Sr8RuIrO12 (R-3)

Sr8RuIrO12 was built from Sr4IrO6 (R-3c) by replacing 50% of the Ir by Ru in an ordered pattern.

We optimised the atoms and lattice with plane-wave r2SCAN in VASP, keeping the symmetry. We then ran the hybrid HSE06 (VASP) on the result. For comparison we relaxed it with PBEsol (Quantum ESPRESSO) and the machine-learned potential SevenNet-l3i5.

Computing times, on virtual CPUs of a shared Intel Xeon server
Method | k-points | One run
r2SCAN (VASP) | 4×4×4 | not given
r2SCAN (GPAW) | 4×4×4 | 45 min on 8 CPUs
PBEsol (Quantum ESPRESSO) | 4×4×4 | not given
MVS (VASP) | 4×4×4 | not given
HSE06 (VASP) | 3×3×3 | not given
SevenNet-l3i5 | n/a | 1.2 s on 1 CPU
PBEsol+DMFT (w2dynamics) | 6×6×6 | not given
One run is the wall time to compute the 22-atom cell from scratch, at fixed geometry with those k-points, plus any analysis of its bands, orbitals and charges, which differs between methods. DMFT's k-points and times are for primitive cells, which can have fewer atoms, and one run covers its bands and all the iterations of its loop.

Spin-orbit coupling is left out of the properties listed below, though the crystal holds Ir. The spins were started parallel, and another order may lie lower.

{"space_group": "R-3 (No. 148, hexagonal axes)", "abc_angstrom": [9.753, 9.753, 11.942], "angles": [90, 90, 120], "sites": [["O", "18f", 0.0226, 0.1875, 0.3979], ["O", "18f", 0.1799, 0.0298, 0.0969], ["Sr", "6c", 0, 0, 0.2537], ["Sr", "18f", 0.0067, 0.3708, 0.2504], ["Ru", "3a", 0, 0, 0], ["Ir", "3b", 0, 0, 0.5]]}

Ir has 6 O at 2.12 Å; Ru has 6 O at 2.00 Å.

Property | r2SCAN | HSE06 | PBEsol | SevenNet-l3i5
Band gap (eV) | 0.09 | 0.84 | 0.00 | n/a
Formation energy (eV/atom) | −2.577 | n/a | −2.404 | −2.287
Spin moment per atom (μB) | 0.14 | 0.14 | 0.14 | n/a
Volume per atom (Å³) | 14.90 | n/a | 14.45 | 15.23
Bulk modulus (GPa) | n/a | n/a | n/a | 92

The r2SCAN gap is so narrow that the bands may be crossed or inverted. Dynamical mean-field theory (PBEsol+DMFT in w2dynamics; U = 4.8 eV and J = 0.62 eV on Ru d; a static U of 8 eV on O p) describes the paramagnet at 600 K. Such results depend on U and J, and a gap is typically 0.6 eV off. The paramagnet is an insulator, whose states are 5% Ru d just below the gap and 77% just above. It has a gap of about 0.5 eV and unscreened d moments of up to 2.5 μB.

At 0 K, SevenNet-l3i5 finds no imaginary vibration at the zone centre. Its r2SCAN energy of mixing from Sr4IrO6 and Sr4RuO6 in the R-3c structure is −5 meV/atom.